Relaxed structures: AlB2P2As

In strained AlB2P2As, one P atom in 8 (4-fold site) was replaced by Si or Ge. All runs used one cell of 24 atoms, in which the atoms and the lattice normal to the strained plane relaxed.

AlB2P2As (Cm), under +3% of biaxial strain in the (10-10) plane (on the ordered crystal's own axes), relaxed in PBEsol:
{"group": "Cm", "cell": {"a": 5.68, "b": 3.445, "c": 9.25, "beta": 90.37}, "sites": [["Al", "2a", 0.3381, 0, 0.6441], ["As", "2a", 0.4939, 0.5, 0.7953], ["B", "2a", 0.002, 0, 0.0271], ["B", "2a", 0.1673, 0.5, 0.3099], ["P", "2a", 0.1665, 0.5, 0.0935], ["P", "2a", 0.3322, 0, 0.3801]]}

Si substituting for P (4-fold site) in AlB2P2As (Cm), under +3% of biaxial strain in the (10-10) plane (on the ordered crystal's own axes), 1 in 8, relaxed in PBEsol:
24
Lattice="3.4448 -0.0147 5.7367 3.4448 0.0147 -5.7367 3.4448 9.2501 -0.0233" pbc="T T T"
B 5.194 0.254 -2.868
As 5.14 7.343 -2.921
Si 3.445 0.855 -1.921
B 3.445 2.934 -1.916
P 5.168 3.527 -0.967
Al 5.203 5.981 -0.936
B 6.89 0.239 0.005
B 3.445 0.272 0.038
As 3.445 7.326 -0.049
As 6.89 7.407 -0.047
P 1.739 0.841 0.964
P 5.151 0.841 0.964
B 1.721 2.861 0.953
B 5.168 2.861 0.953
P 3.445 3.509 1.903
P 6.89 3.51 1.9
Al 6.89 5.937 1.866
Al 3.445 5.967 1.935
As 5.194 7.329 2.816
B 5.141 0.239 2.869
P 3.445 0.828 3.804
B 3.445 2.851 3.821
P 5.167 3.512 4.77
Al 5.132 5.967 4.801

Ge substituting for P (4-fold site) in AlB2P2As (Cm), under +3% of biaxial strain in the (10-10) plane (on the ordered crystal's own axes), 1 in 8, relaxed in PBEsol:
24
Lattice="3.4448 -0.0119 5.7624 3.4448 0.0119 -5.7624 3.4448 9.25 -0.0189" pbc="T T T"
B 5.22 0.231 -2.896
As 5.134 7.329 -2.93
Ge 3.445 0.852 -1.934
B 3.445 2.979 -1.923
P 5.171 3.537 -0.966
Al 5.207 5.992 -0.934
B 6.89 0.231 0.005
As 3.445 7.32 -0.041
As 6.89 7.412 -0.041
B 3.445 0.26 0.066
P 1.742 0.838 0.971
P 5.147 0.838 0.971
B 1.723 2.861 0.96
B 5.167 2.861 0.96
P 3.445 3.512 1.915
P 6.89 3.518 1.907
Al 6.89 5.937 1.862
Al 3.445 5.975 1.946
As 5.201 7.317 2.832
B 5.114 0.219 2.866
P 3.445 0.824 3.82
B 3.445 2.852 3.838
P 5.163 3.526 4.796
Al 5.128 5.98 4.828
